Relaxed structures: SnSb2Te4

In SnSb2Te4, one Sn atom in 4 was replaced by Li, Mn or Tl. All runs used one cell of 28 atoms, in which the atoms and the lattice relaxed.

Li substituting for Sn in SnSb2Te4 (R-3m), 1 in 4, relaxed in r2SCAN+rVV10:
{"group": "R-3m", "cell": {"a": 8.593, "c": 41.504}, "sites": [["Li", "3a", 0, 0, 0], ["Sb", "6c", 0, 0, 0.4222], ["Sb", "18h", 0.0019, 0.5009, 0.5743], ["Sn", "9e", 0, 0.5, 0], ["Te", "6c", 0, 0, 0.1336], ["Te", "6c", 0, 0, 0.2883], ["Te", "18h", 0.0044, 0.5022, 0.1318], ["Te", "18h", 0.0089, 0.5045, 0.7101]]}

Li substituting for Sn in SnSb2Te4 (R-3m), 1 in 4, relaxed in rVV10:
{"group": "R-3m", "cell": {"a": 8.799, "c": 41.623}, "sites": [["Li", "3a", 0, 0, 0], ["Sb", "6c", 0, 0, 0.424], ["Sb", "18h", 0.0019, 0.5009, 0.5729], ["Sn", "9e", 0, 0.5, 0], ["Te", "6c", 0, 0, 0.1353], ["Te", "6c", 0, 0, 0.2876], ["Te", "18h", 0.0043, 0.5021, 0.1337], ["Te", "18h", 0.0099, 0.505, 0.7109]]}

Mn substituting for Sn in SnSb2Te4 (R-3m), 1 in 4, spin-polarized, relaxed in r2SCAN+rVV10:
{"group": "R-3m", "cell": {"a": 8.636, "c": 41.679}, "sites": [["Mn", "3a", 0, 0, 0], ["Sb", "6c", 0, 0, 0.4241], ["Sb", "18h", 0.0032, 0.5016, 0.5758], ["Sn", "9e", 0, 0.5, 0], ["Te", "6c", 0, 0, 0.1318], ["Te", "6c", 0, 0, 0.2886], ["Te", "18h", 0.0042, 0.5021, 0.1304], ["Te", "18h", 0.0166, 0.5083, 0.7088]]}

Mn substituting for Sn in SnSb2Te4 (R-3m), 1 in 4, spin-polarized, relaxed in rVV10:
{"group": "R-3m", "cell": {"a": 8.837, "c": 41.476}, "sites": [["Mn", "3a", 0, 0, 0], ["Sb", "6c", 0, 0, 0.4252], ["Sb", "18h", 0.0032, 0.5016, 0.5738], ["Sn", "9e", 0, 0.5, 0], ["Te", "6c", 0, 0, 0.1348], ["Te", "6c", 0, 0, 0.2874], ["Te", "18h", 0.0053, 0.5026, 0.1329], ["Te", "18h", 0.0211, 0.5106, 0.7092]]}

Tl substituting for Sn in SnSb2Te4 (R-3m), 1 in 4, relaxed in r2SCAN+rVV10:
{"group": "R-3m", "cell": {"a": 8.656, "c": 41.832}, "sites": [["Sb", "6c", 0, 0, 0.4239], ["Sb", "18h", 0.0019, 0.501, 0.4267], ["Sn", "9e", 0, 0.5, 0], ["Te", "6c", 0, 0, 0.1328], ["Te", "6c", 0, 0, 0.2884], ["Te", "18h", 0.0015, 0.5007, 0.8672], ["Te", "18h", 0.0074, 0.5037, 0.2873], ["Tl", "3a", 0, 0, 0]]}

Tl substituting for Sn in SnSb2Te4 (R-3m), 1 in 4, relaxed in rVV10:
{"group": "R-3m", "cell": {"a": 8.865, "c": 41.928}, "sites": [["Sb", "6c", 0, 0, 0.4252], ["Sb", "18h", 0.0018, 0.5009, 0.4283], ["Sn", "9e", 0, 0.5, 0], ["Te", "6c", 0, 0, 0.1348], ["Te", "6c", 0, 0, 0.2875], ["Te", "18h", 0.0012, 0.5006, 0.8652], ["Te", "18h", 0.0076, 0.5038, 0.2864], ["Tl", "3a", 0, 0, 0]]}
